Relaxed structures: VNbC2

In VNbC2, every V atom was replaced by Ti, Zr or Ta. Each began in the structure of VNbC2, and the atoms and the lattice relaxed within its symmetry.

ZrNbC2 (R-3m), held on the lattice of VNbC2, relaxed in PBE (VASP):
{"group": "R-3m", "cell": {"a": 3.075, "c": 14.891}, "sites": [["C", "6c", 0, 0, 0.2536], ["Nb", "3a", 0, 0, 0], ["Zr", "3b", 0, 0, 0.5]]}
